Relaxed structures: InGa7Te2Se6

One point defect at a time was put into InGa7Te2Se6: Ga vacancy (site 1 of 7); Se vacancy (site 5 of 6); Se-on-Te antisite (next to 1 Ga and 2 In). The perfect cell has 32 atoms. Its lattice was held, and the atoms relaxed.

InGa7Te2Se6 (P1), relaxed in rVV10:
32
Lattice="-1.3306 -3.9606 6.7097 1.3306 -3.9606 -6.7097 15.555 1.9803 6.5508" pbc="T T T"
Se 2.612 -3.957 -4.178
Ga 3.319 -3.96 -1.773
Ga 5.737 -3.958 -1.252
Te 1.76 -5.939 -0.879
Te 1.76 -1.978 -0.879
Te 9.896 -3.964 -0.407
Se 6.593 -1.976 0.112
In 11.247 -1.983 1.081
Ga 13.822 -1.982 1.589
Ga 2.613 -5.938 1.677
Ga 2.613 -1.978 1.677
Ga 5.054 -5.937 2.137
Ga 5.054 -1.976 2.137
Se 1.281 -3.957 2.532
Se 9.592 -5.946 3.168
Se 9.592 -1.985 3.168
Se 5.979 -3.956 3.446
Se 5.979 0.005 3.446
Se 14.319 -1.984 4.075
Ga 10.484 -3.964 4.447
Ga 10.484 -0.003 4.447
Ga 1.988 -3.96 4.937
Ga 12.946 -3.963 4.946
Ga 12.946 -0.002 4.946
Ga 4.406 -3.958 5.458
Te 8.565 -3.964 6.303
Se 5.263 -1.976 6.822
Se 13.792 -3.964 7.378
Se 13.792 -0.003 7.378
In 9.916 -1.983 7.79
Ga 12.491 -1.982 8.299
Se 12.988 -1.984 10.785

A neutral Ga vacancy (site 1 of 7) in InGa7Te2Se6 (P1), 32-atom cell, spin-polarized, relaxed in rVV10:
31
Lattice="-1.3306 -3.9606 6.7097 1.3306 -3.9606 -6.7097 15.555 1.9803 6.5508" pbc="T T T"
Se 2.602 -3.955 -4.229
Ga 3.248 -3.958 -1.811
Ga 5.68 -3.951 -1.288
Te 1.673 -5.936 -0.934
Te 1.683 -1.972 -0.938
Te 9.98 -3.972 -0.35
Se 6.578 -1.974 0.061
In 11.559 -2.043 1.061
Ga 2.578 -5.935 1.608
Ga 2.584 -1.973 1.608
Ga 14.154 -1.885 1.808
Ga 5.033 -5.941 2.089
Ga 5.035 -1.964 2.087
Se 1.276 -3.951 2.483
Se 9.626 -6.076 3.048
Se 9.639 -1.87 3.046
Se 5.939 -3.951 3.42
Se 5.948 0.008 3.428
Ga 9.617 -3.972 4.187
Se 14.075 -2.157 4.214
Ga 10.644 -0.009 4.579
Ga 1.923 -3.951 4.9
Ga 13.18 -0.005 4.946
Ga 4.357 -3.951 5.434
Te 8.542 -3.974 6.523
Se 5.245 -1.963 6.771
Se 13.909 -3.965 7.439
Se 13.845 -0.009 7.457
In 10.219 -1.937 7.778
Ga 12.814 -2.087 8.518
Se 12.746 -1.815 10.927

A neutral Se vacancy (site 5 of 6) in InGa7Te2Se6 (P1), 32-atom cell, relaxed in rVV10:
31
Lattice="-1.3306 -3.9606 6.7097 1.3306 -3.9606 -6.7097 15.555 1.9803 6.5508" pbc="T T T"
Se 2.611 -3.928 -4.251
Ga 3.2 -3.943 -1.823
Ga 5.589 -4.525 -1.485
Te 1.977 -1.762 -1.018
Te 1.692 -5.936 -0.934
Te 9.84 -3.903 -0.375
In 11.242 -1.959 1.126
Ga 2.603 -5.887 1.594
Ga 2.509 -1.99 1.565
Ga 13.817 -1.952 1.626
Ga 5.056 -5.946 2.087
Se 1.225 -3.948 2.447
Ga 4.784 -2.136 2.57
Se 9.572 -5.917 3.199
Se 9.568 -1.951 3.202
Se 6.15 -4.002 3.319
Se 5.984 -0.064 3.422
Se 14.301 -1.946 4.116
Ga 10.448 -3.932 4.484
Ga 10.451 0.03 4.492
Ga 2.345 -3.631 4.768
Ga 12.915 -3.925 4.982
Ga 12.915 0.03 4.981
Ga 4.757 -4.316 5.654
Te 8.528 -3.955 6.348
Se 5.388 -1.949 6.874
Se 13.769 -3.926 7.408
Se 13.782 0.026 7.404
In 9.87 -1.937 7.802
Ga 12.454 -1.944 8.315
Se 12.945 -1.948 10.805

A neutral Se-on-Te antisite (next to 1 Ga and 2 In) in InGa7Te2Se6 (P1), 32-atom cell, relaxed in rVV10:
32
Lattice="-1.3306 -3.9606 6.7097 1.3306 -3.9606 -6.7097 15.555 1.9803 6.5508" pbc="T T T"
Se 2.628 -3.957 -4.168
Ga 3.339 -3.96 -1.762
Ga 5.763 -3.959 -1.241
Te 1.77 -5.936 -0.869
Te 1.773 -1.98 -0.87
Se 10.107 -3.964 -0.403
Se 6.623 -1.981 0.121
In 11.195 -2.005 1.053
Ga 13.776 -1.989 1.576
Ga 2.635 -5.943 1.685
Ga 2.635 -1.973 1.685
Ga 5.079 -5.944 2.144
Ga 5.078 -1.969 2.145
Se 1.309 -3.958 2.542
Se 9.548 -5.944 3.164
Se 9.549 -1.986 3.164
Se 5.984 -3.956 3.453
Se 6.01 0.004 3.465
Se 14.29 -1.984 4.06
Ga 10.457 -3.964 4.435
Ga 10.457 -0.003 4.456
Ga 12.92 -3.963 4.936
Ga 12.925 -0.002 4.937
Ga 2.004 -3.958 4.952
Ga 4.425 -3.957 5.476
Te 8.528 -3.965 6.285
Se 5.295 -1.97 6.831
Se 13.747 -3.963 7.372
Se 13.762 -0.004 7.37
In 9.863 -1.961 7.762
Ga 12.444 -1.976 8.286
Se 12.96 -1.983 10.77
